Relaxed structures: Ta3Nb2CN4

In Ta3Nb2CN4, every Nb atom was replaced by V, Zr or W. Each began in the structure of Ta3Nb2CN4, and the atoms and the lattice relaxed within its symmetry.

Ta3Nb2CN4 (P3m1), relaxed in PBEsol (VASP):
{"group": "P3m1", "cell": {"a": 2.948, "c": 14.307}, "sites": [["C", "1a", 0, 0, 0.6001], ["N", "1a", 0, 0, 0], ["N", "1a", 0, 0, 0.2002], ["N", "1a", 0, 0, 0.3971], ["N", "1a", 0, 0, 0.8024], ["Nb", "1b", "1/3", "2/3", 0.1002], ["Nb", "1b", "1/3", "2/3", 0.5007], ["Ta", "1b", "1/3", "2/3", 0.3001], ["Ta", "1b", "1/3", "2/3", 0.6989], ["Ta", "1b", "1/3", "2/3", 0.9004]]}

Ta3Nb2CN4 (P3m1), relaxed in rVV10 (our DFT code):
{"group": "P3m1", "cell": {"a": 2.996, "c": 14.552}, "sites": [["C", "1a", 0, 0, 0.6004], ["N", "1a", 0, 0, 0.2005], ["N", "1a", 0, 0, 0.397], ["N", "1a", 0, 0, 0.8023], ["N", "1a", 0, 0, 0.9996], ["Nb", "1b", "1/3", "2/3", 0.1002], ["Nb", "1b", "1/3", "2/3", 0.5013], ["Ta", "1b", "1/3", "2/3", 0.3002], ["Ta", "1b", "1/3", "2/3", 0.6984], ["Ta", "1b", "1/3", "2/3", 0.9001]]}

Ta3Nb2CN4 (P3m1), relaxed in SG4 (VASP):
{"group": "P3m1", "cell": {"a": 2.945, "c": 14.299}, "sites": [["C", "1a", 0, 0, 0.5999], ["N", "1a", 0, 0, 0.0001], ["N", "1a", 0, 0, 0.2002], ["N", "1a", 0, 0, 0.3972], ["N", "1a", 0, 0, 0.8024], ["Nb", "1b", "1/3", "2/3", 0.1002], ["Nb", "1b", "1/3", "2/3", 0.5007], ["Ta", "1b", "1/3", "2/3", 0.3001], ["Ta", "1b", "1/3", "2/3", 0.6989], ["Ta", "1b", "1/3", "2/3", 0.9004]]}

Ta3Nb2CN4 (P3m1), relaxed in r2SCAN+SOC (our DFT code):
{"group": "P3m1", "cell": {"a": 2.962, "c": 14.373}, "sites": [["C", "1a", 0, 0, 0.6006], ["N", "1a", 0, 0, 0.2006], ["N", "1a", 0, 0, 0.3967], ["N", "1a", 0, 0, 0.8024], ["N", "1a", 0, 0, 0.9994], ["Nb", "1b", "1/3", "2/3", 0.1001], ["Nb", "1b", "1/3", "2/3", 0.5012], ["Ta", "1b", "1/3", "2/3", 0.3002], ["Ta", "1b", "1/3", "2/3", 0.6987], ["Ta", "1b", "1/3", "2/3", 0.9001]]}

Ta3Nb2CN4 (P3m1), relaxed in HSE06 (our DFT code):
{"group": "P3m1", "cell": {"a": 2.952, "c": 14.309}, "sites": [["C", "1a", 0, 0, 0.6], ["N", "1a", 0, 0, 0.2003], ["N", "1a", 0, 0, 0.3974], ["N", "1a", 0, 0, 0.802], ["N", "1a", 0, 0, 0], ["Nb", "1b", "1/3", "2/3", 0.1002], ["Nb", "1b", "1/3", "2/3", 0.5012], ["Ta", "1b", "1/3", "2/3", 0.3002], ["Ta", "1b", "1/3", "2/3", 0.6985], ["Ta", "1b", "1/3", "2/3", 0.9003]]}

Ta3V2CN4 (P3m1), relaxed in PBEsol (VASP):
{"group": "P3m1", "cell": {"a": 2.879, "c": 13.849}, "sites": [["C", "1a", 0, 0, 0.5902], ["N", "1a", 0, 0, 0.0089], ["N", "1a", 0, 0, 0.1955], ["N", "1a", 0, 0, 0.4017], ["N", "1a", 0, 0, 0.8022], ["Ta", "1b", "1/3", "2/3", 0.3001], ["Ta", "1b", "1/3", "2/3", 0.6951], ["Ta", "1b", "1/3", "2/3", 0.9051], ["V", "1b", "1/3", "2/3", 0.1024], ["V", "1b", "1/3", "2/3", 0.4986]]}

Ta3V2CN4 (P3m1), relaxed in rVV10 (our DFT code):
{"group": "P3m1", "cell": {"a": 2.926, "c": 14.074}, "sites": [["C", "1a", 0, 0, 0.5904], ["N", "1a", 0, 0, 0.0086], ["N", "1a", 0, 0, 0.1958], ["N", "1a", 0, 0, 0.4015], ["N", "1a", 0, 0, 0.8021], ["Ta", "1b", "1/3", "2/3", 0.3003], ["Ta", "1b", "1/3", "2/3", 0.6946], ["Ta", "1b", "1/3", "2/3", 0.905], ["V", "1b", "1/3", "2/3", 0.1024], ["V", "1b", "1/3", "2/3", 0.4992]]}

Ta3V2CN4 (P3m1), relaxed in SG4 (VASP):
{"group": "P3m1", "cell": {"a": 2.877, "c": 13.845}, "sites": [["C", "1a", 0, 0, 0.5903], ["N", "1a", 0, 0, 0.0089], ["N", "1a", 0, 0, 0.1956], ["N", "1a", 0, 0, 0.4017], ["N", "1a", 0, 0, 0.8022], ["Ta", "1b", "1/3", "2/3", 0.3001], ["Ta", "1b", "1/3", "2/3", 0.6951], ["Ta", "1b", "1/3", "2/3", 0.9051], ["V", "1b", "1/3", "2/3", 0.1024], ["V", "1b", "1/3", "2/3", 0.4986]]}

Ta3V2CN4 (P3m1), relaxed in r2SCAN+SOC (our DFT code):
{"group": "P3m1", "cell": {"a": 2.891, "c": 13.896}, "sites": [["C", "1a", 0, 0, 0.5903], ["N", "1a", 0, 0, 0.0085], ["N", "1a", 0, 0, 0.1959], ["N", "1a", 0, 0, 0.4012], ["N", "1a", 0, 0, 0.8022], ["Ta", "1b", "1/3", "2/3", 0.3002], ["Ta", "1b", "1/3", "2/3", 0.695], ["Ta", "1b", "1/3", "2/3", 0.905], ["V", "1b", "1/3", "2/3", 0.1024], ["V", "1b", "1/3", "2/3", 0.4992]]}

Ta3V2CN4 (P3m1), relaxed in HSE06 (our DFT code):
{"group": "P3m1", "cell": {"a": 2.879, "c": 13.832}, "sites": [["C", "1a", 0, 0, 0.5894], ["N", "1a", 0, 0, 0.0094], ["N", "1a", 0, 0, 0.1953], ["N", "1a", 0, 0, 0.4017], ["N", "1a", 0, 0, 0.8019], ["Ta", "1b", "1/3", "2/3", 0.3003], ["Ta", "1b", "1/3", "2/3", 0.6948], ["Ta", "1b", "1/3", "2/3", 0.9052], ["V", "1b", "1/3", "2/3", 0.1026], ["V", "1b", "1/3", "2/3", 0.4994]]}

Ta3Zr2CN4 (P3m1), relaxed in PBEsol (VASP):
{"group": "P3m1", "cell": {"a": 3.008, "c": 14.444}, "sites": [["C", "1a", 0, 0, 0.6075], ["N", "1a", 0, 0, 0.2044], ["N", "1a", 0, 0, 0.3926], ["N", "1a", 0, 0, 0.8032], ["N", "1a", 0, 0, 0.9934], ["Ta", "1b", "1/3", "2/3", 0.2993], ["Ta", "1b", "1/3", "2/3", 0.7002], ["Ta", "1b", "1/3", "2/3", 0.8991], ["Zr", "1b", "1/3", "2/3", 0.0992], ["Zr", "1b", "1/3", "2/3", 0.5012]]}

Ta3Zr2CN4 (P3m1), relaxed in rVV10 (our DFT code):
{"group": "P3m1", "cell": {"a": 3.057, "c": 14.687}, "sites": [["C", "1a", 0, 0, 0.6077], ["N", "1a", 0, 0, 0.2046], ["N", "1a", 0, 0, 0.3927], ["N", "1a", 0, 0, 0.8031], ["N", "1a", 0, 0, 0.9933], ["Ta", "1b", "1/3", "2/3", 0.2995], ["Ta", "1b", "1/3", "2/3", 0.6996], ["Ta", "1b", "1/3", "2/3", 0.8989], ["Zr", "1b", "1/3", "2/3", 0.0991], ["Zr", "1b", "1/3", "2/3", 0.5016]]}

Ta3Zr2CN4 (P3m1), relaxed in SG4 (VASP):
{"group": "P3m1", "cell": {"a": 3.005, "c": 14.436}, "sites": [["C", "1a", 0, 0, 0.6073], ["N", "1a", 0, 0, 0.2044], ["N", "1a", 0, 0, 0.3926], ["N", "1a", 0, 0, 0.8032], ["N", "1a", 0, 0, 0.9935], ["Ta", "1b", "1/3", "2/3", 0.2993], ["Ta", "1b", "1/3", "2/3", 0.7001], ["Ta", "1b", "1/3", "2/3", 0.8991], ["Zr", "1b", "1/3", "2/3", 0.0992], ["Zr", "1b", "1/3", "2/3", 0.5012]]}

Ta3Zr2CN4 (P3m1), relaxed in r2SCAN+SOC (our DFT code):
{"group": "P3m1", "cell": {"a": 3.023, "c": 14.504}, "sites": [["C", "1a", 0, 0, 0.6077], ["N", "1a", 0, 0, 0.2048], ["N", "1a", 0, 0, 0.3926], ["N", "1a", 0, 0, 0.8031], ["N", "1a", 0, 0, 0.9931], ["Ta", "1b", "1/3", "2/3", 0.2994], ["Ta", "1b", "1/3", "2/3", 0.6998], ["Ta", "1b", "1/3", "2/3", 0.8989], ["Zr", "1b", "1/3", "2/3", 0.0991], ["Zr", "1b", "1/3", "2/3", 0.5016]]}

Ta3Zr2CN4 (P3m1), relaxed in HSE06 (our DFT code):
{"group": "P3m1", "cell": {"a": 3.015, "c": 14.435}, "sites": [["C", "1a", 0, 0, 0.6069], ["N", "1a", 0, 0, 0.2042], ["N", "1a", 0, 0, 0.3929], ["N", "1a", 0, 0, 0.803], ["N", "1a", 0, 0, 0.994], ["Ta", "1b", "1/3", "2/3", 0.2993], ["Ta", "1b", "1/3", "2/3", 0.6996], ["Ta", "1b", "1/3", "2/3", 0.8993], ["Zr", "1b", "1/3", "2/3", 0.0992], ["Zr", "1b", "1/3", "2/3", 0.5016]]}

Ta3W2CN4 (P3m1), relaxed in PBEsol (VASP):
{"group": "P3m1", "cell": {"a": 2.914, "c": 14.272}, "sites": [["C", "1a", 0, 0, 0.5944], ["N", "1a", 0, 0, 0.0034], ["N", "1a", 0, 0, 0.1984], ["N", "1a", 0, 0, 0.3997], ["N", "1a", 0, 0, 0.8029], ["Ta", "1b", "1/3", "2/3", 0.2997], ["Ta", "1b", "1/3", "2/3", 0.6992], ["Ta", "1b", "1/3", "2/3", 0.9017], ["W", "1b", "1/3", "2/3", 0.1009], ["W", "1b", "1/3", "2/3", 0.4999]]}

Ta3W2CN4 (P3m1), relaxed in rVV10 (our DFT code):
{"group": "P3m1", "cell": {"a": 2.959, "c": 14.514}, "sites": [["C", "1a", 0, 0, 0.5943], ["N", "1a", 0, 0, 0.0033], ["N", "1a", 0, 0, 0.1986], ["N", "1a", 0, 0, 0.3998], ["N", "1a", 0, 0, 0.8028], ["Ta", "1b", "1/3", "2/3", 0.3], ["Ta", "1b", "1/3", "2/3", 0.6987], ["Ta", "1b", "1/3", "2/3", 0.9013], ["W", "1b", "1/3", "2/3", 0.1009], ["W", "1b", "1/3", "2/3", 0.5004]]}

Ta3W2CN4 (P3m1), relaxed in SG4 (VASP):
{"group": "P3m1", "cell": {"a": 2.912, "c": 14.268}, "sites": [["C", "1a", 0, 0, 0.5944], ["N", "1a", 0, 0, 0.0034], ["N", "1a", 0, 0, 0.1984], ["N", "1a", 0, 0, 0.3997], ["N", "1a", 0, 0, 0.8028], ["Ta", "1b", "1/3", "2/3", 0.2997], ["Ta", "1b", "1/3", "2/3", 0.6991], ["Ta", "1b", "1/3", "2/3", 0.9016], ["W", "1b", "1/3", "2/3", 0.1009], ["W", "1b", "1/3", "2/3", 0.4999]]}

Ta3W2CN4 (P3m1), relaxed in r2SCAN+SOC (our DFT code):
{"group": "P3m1", "cell": {"a": 2.922, "c": 14.326}, "sites": [["C", "1a", 0, 0, 0.5941], ["N", "1a", 0, 0, 0.0035], ["N", "1a", 0, 0, 0.1985], ["N", "1a", 0, 0, 0.3997], ["N", "1a", 0, 0, 0.803], ["Ta", "1b", "1/3", "2/3", 0.2998], ["Ta", "1b", "1/3", "2/3", 0.6989], ["Ta", "1b", "1/3", "2/3", 0.9015], ["W", "1b", "1/3", "2/3", 0.1009], ["W", "1b", "1/3", "2/3", 0.5001]]}

Ta3W2CN4 (P3m1), relaxed in HSE06 (our DFT code):
{"group": "P3m1", "cell": {"a": 2.915, "c": 14.259}, "sites": [["C", "1a", 0, 0, 0.5939], ["N", "1a", 0, 0, 0.0041], ["N", "1a", 0, 0, 0.1979], ["N", "1a", 0, 0, 0.3996], ["N", "1a", 0, 0, 0.8034], ["Ta", "1b", "1/3", "2/3", 0.2996], ["Ta", "1b", "1/3", "2/3", 0.699], ["Ta", "1b", "1/3", "2/3", 0.9018], ["W", "1b", "1/3", "2/3", 0.101], ["W", "1b", "1/3", "2/3", 0.4999]]}

Ta3Zr2CN4 (P3m1), held on the lattice of Ta3Nb2CN4, relaxed in r2SCAN (our DFT code):
{"group": "P3m1", "cell": {"a": 2.963, "c": 14.379}, "sites": [["C", "1a", 0, 0, 0.6071], ["N", "1a", 0, 0, 0.2044], ["N", "1a", 0, 0, 0.3932], ["N", "1a", 0, 0, 0.8028], ["N", "1a", 0, 0, 0.9936], ["Ta", "1b", "1/3", "2/3", 0.2994], ["Ta", "1b", "1/3", "2/3", 0.7], ["Ta", "1b", "1/3", "2/3", 0.899], ["Zr", "1b", "1/3", "2/3", 0.0992], ["Zr", "1b", "1/3", "2/3", 0.5014]]}

Ta3Zr2CN4 (P3m1), held on the lattice of Ta3Nb2CN4, relaxed in PBEsol (VASP):
{"group": "P3m1", "cell": {"a": 2.948, "c": 14.307}, "sites": [["C", "1a", 0, 0, 0.6069], ["N", "1a", 0, 0, 0.2041], ["N", "1a", 0, 0, 0.3931], ["N", "1a", 0, 0, 0.8029], ["N", "1a", 0, 0, 0.9939], ["Ta", "1b", "1/3", "2/3", 0.2993], ["Ta", "1b", "1/3", "2/3", 0.7003], ["Ta", "1b", "1/3", "2/3", 0.8992], ["Zr", "1b", "1/3", "2/3", 0.0992], ["Zr", "1b", "1/3", "2/3", 0.5011]]}

Ta3Zr2CN4 (P3m1), held on the lattice of Ta3Nb2CN4, relaxed in rVV10 (our DFT code):
{"group": "P3m1", "cell": {"a": 2.996, "c": 14.553}, "sites": [["C", "1a", 0, 0, 0.6071], ["N", "1a", 0, 0, 0.2043], ["N", "1a", 0, 0, 0.3933], ["N", "1a", 0, 0, 0.8027], ["N", "1a", 0, 0, 0.9937], ["Ta", "1b", "1/3", "2/3", 0.2995], ["Ta", "1b", "1/3", "2/3", 0.6997], ["Ta", "1b", "1/3", "2/3", 0.899], ["Zr", "1b", "1/3", "2/3", 0.0992], ["Zr", "1b", "1/3", "2/3", 0.5015]]}

Ta3Zr2CN4 (P3m1), held on the lattice of Ta3Nb2CN4, relaxed in SG4 (VASP):
{"group": "P3m1", "cell": {"a": 2.945, "c": 14.298}, "sites": [["C", "1a", 0, 0, 0.6068], ["N", "1a", 0, 0, 0.2041], ["N", "1a", 0, 0, 0.3932], ["N", "1a", 0, 0, 0.8029], ["N", "1a", 0, 0, 0.994], ["Ta", "1b", "1/3", "2/3", 0.2993], ["Ta", "1b", "1/3", "2/3", 0.7002], ["Ta", "1b", "1/3", "2/3", 0.8992], ["Zr", "1b", "1/3", "2/3", 0.0993], ["Zr", "1b", "1/3", "2/3", 0.5011]]}

Ta3Zr2CN4 (P3m1), held on the lattice of Ta3Nb2CN4, relaxed in r2SCAN+SOC (our DFT code):
{"group": "P3m1", "cell": {"a": 2.962, "c": 14.373}, "sites": [["C", "1a", 0, 0, 0.6071], ["N", "1a", 0, 0, 0.2045], ["N", "1a", 0, 0, 0.3931], ["N", "1a", 0, 0, 0.8028], ["N", "1a", 0, 0, 0.9935], ["Ta", "1b", "1/3", "2/3", 0.2994], ["Ta", "1b", "1/3", "2/3", 0.7], ["Ta", "1b", "1/3", "2/3", 0.899], ["Zr", "1b", "1/3", "2/3", 0.0992], ["Zr", "1b", "1/3", "2/3", 0.5014]]}

Ta3Zr2CN4 (P3m1), held on the lattice of Ta3Nb2CN4, relaxed in HSE06 (our DFT code):
{"group": "P3m1", "cell": {"a": 2.952, "c": 14.309}, "sites": [["C", "1a", 0, 0, 0.6063], ["N", "1a", 0, 0, 0.2039], ["N", "1a", 0, 0, 0.3935], ["N", "1a", 0, 0, 0.8026], ["N", "1a", 0, 0, 0.9945], ["Ta", "1b", "1/3", "2/3", 0.2993], ["Ta", "1b", "1/3", "2/3", 0.6998], ["Ta", "1b", "1/3", "2/3", 0.8994], ["Zr", "1b", "1/3", "2/3", 0.0993], ["Zr", "1b", "1/3", "2/3", 0.5014]]}
